Relaxed structures: FeIrCuZn

In FeIrCuZn, every Fe atom was replaced by Mn, Co or Ru. Each began in the structure of FeIrCuZn, and the atoms and the lattice relaxed within its symmetry.

FeIrCuZn (F-43m), spin-polarized, unstable to distortion according to a learned potential, relaxed in PBEsol (VASP):
{"group": "F-43m", "cell": {"a": 5.877}, "sites": [["Cu", "4d", 0.25, 0.25, 0.75], ["Fe", "4a", 0, 0, 0], ["Ir", "4c", 0.25, 0.25, 0.25], ["Zn", "4b", 0, 0, 0.5]]}

FeIrCuZn (F-43m), spin-polarized, unstable to distortion according to a learned potential, relaxed in r2SCAN (GPAW):
{"group": "F-43m", "cell": {"a": 5.931}, "sites": [["Cu", "4d", 0.25, 0.25, 0.75], ["Fe", "4a", 0, 0, 0], ["Ir", "4c", 0.25, 0.25, 0.25], ["Zn", "4b", 0, 0, 0.5]]}

MnIrCuZn (F-43m), spin-polarized, not the ground state, unstable to distortion according to a learned potential, relaxed in r2SCAN (GPAW):
{"group": "F-43m", "cell": {"a": 5.999}, "sites": [["Cu", "4d", 0.25, 0.25, 0.75], ["Ir", "4c", 0.25, 0.25, 0.25], ["Mn", "4a", 0, 0, 0], ["Zn", "4b", 0, 0, 0.5]]}

CoIrCuZn (F-43m), spin-polarized, unstable to distortion according to a learned potential, relaxed in r2SCAN (GPAW):
{"group": "F-43m", "cell": {"a": 5.901}, "sites": [["Co", "4a", 0, 0, 0], ["Cu", "4d", 0.25, 0.25, 0.75], ["Ir", "4c", 0.25, 0.25, 0.25], ["Zn", "4b", 0, 0, 0.5]]}

RuIrCuZn (F-43m), unstable to distortion according to a learned potential, relaxed in r2SCAN (GPAW):
{"group": "F-43m", "cell": {"a": 5.991}, "sites": [["Cu", "4d", 0.25, 0.25, 0.75], ["Ir", "4c", 0.25, 0.25, 0.25], ["Ru", "4a", 0, 0, 0], ["Zn", "4b", 0, 0, 0.5]]}

RuIrCuZn (F-43m), held on the lattice of FeIrCuZn, relaxed in PBEsol (VASP):
{"group": "F-43m", "cell": {"a": 5.877}, "sites": [["Cu", "4d", 0.25, 0.25, 0.75], ["Ir", "4c", 0.25, 0.25, 0.25], ["Ru", "4a", 0, 0, 0], ["Zn", "4b", 0, 0, 0.5]]}

RuIrCuZn (F-43m), held on the lattice of FeIrCuZn, relaxed in r2SCAN (GPAW):
{"group": "F-43m", "cell": {"a": 5.931}, "sites": [["Cu", "4d", 0.25, 0.25, 0.75], ["Ir", "4c", 0.25, 0.25, 0.25], ["Ru", "4a", 0, 0, 0], ["Zn", "4b", 0, 0, 0.5]]}
